Relaxed structures: Sr

The amount of La in Sr was varied, by putting it in place of one Sr atom in cells of 27, 16 and 8 atoms. In each cell the atoms and the lattice relaxed.

La substituting for Sr in Sr (Fm-3m), 6.25% La, spin-polarized, relaxed in PBE (VASP):
{"group": "Im-3m", "cell": {"a": 11.95}, "sites": [["La", "2a", 0, 0, 0], ["Sr", "6b", 0, 0, 0.5], ["Sr", "24h", 0, 0.2467, 0.2467]]}

La substituting for Sr in Sr (Fm-3m), 12.5% La, spin-polarized, relaxed in PBE (VASP):
{"group": "Fm-3m", "cell": {"a": 11.86}, "sites": [["La", "4a", 0, 0, 0], ["Sr", "4b", 0, 0, 0.5], ["Sr", "24d", 0, 0.25, 0.25]]}
